Cubic TaTi2 from first principles

This crystal was modelled from TaV2 (Fd-3m) by replacing V by Ti.

VASP relaxed the cell in PBEsol, with PBE PAW potentials (Ti_sv, Ta_pv), a 500 eV cutoff, Gaussian smearing of 0.1 eV. That geometry also served for r2SCAN (VASP). A copy was also relaxed with the machine-learned potential PET-OMat-S.

Computing times, on virtual CPUs of a shared Intel Xeon server
Method | k-points | One run
PBEsol (VASP) | 10×10×10 | 3.6 min on 1 CPU
r2SCAN (VASP) | 10×10×10 | 12 min on 2 CPUs
PET-OMat-S | n/a | under 1 s on 1 CPU
One run is the wall time to compute the 6-atom cell from scratch, at fixed geometry with those k-points, plus any analysis of its bands, orbitals and charges, which differs between methods.

A machine-learned potential finds that this structure, once disturbed, distorts and gains at least 123 meV per atom. The density of states is a broadened average over interpolated bands, and can be 20% or more from the value at the Fermi level itself. Bulk TaTi2 was computed with parallel spins. At its relaxed geometry under PBEsol, the lower of two antiparallel starts ends within 15 meV per magnetic atom, so the true order is left open.

{"space_group": "Fd-3m (No. 227, origin choice 1)", "abc_angstrom": [7.382, 7.382, 7.382], "angles": [90, 90, 90], "sites": [["Ti", "16c", 0.125, 0.125, 0.125], ["Ta", "8b", 0, 0, 0.5]]}

Property | PBEsol | PET-OMat-S | r2SCAN
Formation energy (eV/atom) | 0.200 | 0.192 | n/a
Spin moment per atom (μB) | 0.49 | n/a | 0.69
Volume per atom (Å³) | 16.76 | 17.38 | n/a
Bulk modulus (GPa) | n/a | 117 | n/a
Density of states at E_F (states/eV per atom) | 1.82 | n/a | 1.25

It has no band gap in PBEsol, and the states at the Fermi level are mainly Ti d and Ta d.

At 0 K, PET-OMat-S finds it unstable, with imaginary vibration at the zone centre (down to 97i cm⁻¹). In PBEsol it is unstable against its elements.